BeSnSi2As4 (I-4)

This crystal was built from BeCdSi2As4 (I-4) by replacing Cd by Sn.

VASP relaxed the cell in r2SCAN, with PBE PAW potentials (Be, Si, As, Sn_d), a 450 eV cutoff, Gaussian smearing of 0.1 eV. That geometry also served for mTASK (VASP).

Computing times, on virtual CPUs of a shared Intel Xeon server
Method | k-points | One run
r2SCAN (VASP) | 9×9×9 | not given
r2SCAN (GPAW) | 9×9×9 | 6.5 min on 8 CPUs
mTASK (VASP) | 9×9×9 | not given
HSE06 (VASP) | 5×5×5 | not given
One run is the wall time to compute the 8-atom cell from scratch, at fixed geometry with those k-points, plus any analysis of its bands, orbitals and charges, which differs between methods.

A machine-learned potential finds that this structure, once disturbed, distorts and gains at least 36 meV per atom. mTASK is a more strongly nonlocal form of the meta-GGA TASK, made for the gaps of low-dimensional materials. The density of states is a broadened average over interpolated bands, and can be 20% or more from the value at the Fermi level itself.

data_BeSnSi2As4
_symmetry_space_group_name_H-M 'I-4'
_symmetry_Int_Tables_number 82
_cell_length_a 5.747
_cell_length_b 5.747
_cell_length_c 10.821
_cell_angle_alpha 90
_cell_angle_beta 90
_cell_angle_gamma 90
loop_
_atom_site_label
_atom_site_fract_x
_atom_site_fract_y
_atom_site_fract_z
Be1 0 0 0
Si1 0 0 0.5
Si2 0 0.5 0.25
As1 0.2105 0.2674 0.1096
Sn1 0.5 0 0.25

Formation energy (eV/atom): r2SCAN gives 0.048
Volume per atom (Å³): r2SCAN gives 22.34
Density of states at E_F (states/eV per atom): r2SCAN gives 0.51, mTASK gives 0.44

It has no band gap in r2SCAN.

In r2SCAN it is unstable against its elements.